Relaxed structures: PdMg3

Films of PdMg3 with (111) faces were cut to different thicknesses. Each has the bulk's composition, and bare surfaces. The in-plane lattice was held at the bulk's, and all atoms relaxed.

The (111) surface of PdMg3 (Pm-3m), 4.8 Å film, relaxed in PBEsol (VASP):
8
Lattice="5.8803 0 0 -2.9401 5.0925 0 0 0 15.3986" pbc="T T F"
Mg 0 1.702 6.387
Mg -1.466 4.241 6.387
Mg 1.466 4.241 6.387
Pd 2.94 1.697 6.886
Pd 0 3.395 8.513
Mg 1.474 0.851 9.011
Mg 4.406 0.851 9.011
Mg 2.94 3.39 9.011

The (111) surface of PdMg3 (Pm-3m), 7.2 Å film, relaxed in PBEsol (VASP):
12
Lattice="5.8803 0 0 -2.9401 5.0925 0 0 0 17.7971" pbc="T T F"
Mg 0 1.725 6.441
Mg -1.446 4.23 6.441
Mg 1.446 4.23 6.441
Pd 2.94 1.697 6.784
Mg 1.47 0.849 8.899
Mg 4.41 0.849 8.899
Pd 0 3.395 8.899
Mg 2.94 3.395 8.899
Pd 0 0 11.013
Mg -1.446 2.56 11.356
Mg 1.446 2.56 11.356
Mg 0 5.065 11.356

The (111) surface of PdMg3 (Pm-3m), 9.6 Å film, relaxed in PBEsol (VASP):
16
Lattice="5.8803 0 0 -2.9401 5.0925 0 0 0 20.1957" pbc="T T F"
Mg 0 1.724 6.427
Mg -1.447 4.23 6.427
Mg 1.447 4.23 6.427
Pd 2.94 1.697 6.784
Mg 1.468 0.847 8.907
Mg 4.413 0.847 8.907
Pd 0 3.395 8.904
Mg 2.94 3.398 8.907
Pd 0 0 11.292
Mg -1.468 2.548 11.288
Mg 1.468 2.548 11.288
Mg 0 5.09 11.288
Pd 2.94 1.697 13.411
Mg 0 1.671 13.768
Mg -1.493 4.257 13.768
Mg 1.493 4.257 13.768

The (111) surface of PdMg3 (Pm-3m), 12.0 Å film, relaxed in PBEsol (VASP):
20
Lattice="5.8803 0 0 -2.9401 5.0925 0 0 0 22.5943" pbc="T T F"
Mg 0 1.722 6.423
Mg -1.449 4.231 6.423
Mg 1.449 4.231 6.423
Pd 2.94 1.697 6.772
Mg 1.465 0.846 8.903
Mg 4.415 0.846 8.903
Pd 0 3.395 8.918
Mg 2.94 3.401 8.903
Pd 0 0 11.297
Mg 2.94 0 11.297
Mg -1.47 2.546 11.297
Mg 1.47 2.546 11.297
Mg 0 1.692 13.691
Pd 2.94 1.697 13.676
Mg -1.475 4.247 13.691
Mg 1.475 4.247 13.691
Pd 0 3.395 15.822
Mg 1.492 0.861 16.172
Mg 4.389 0.861 16.172
Mg 2.94 3.37 16.172
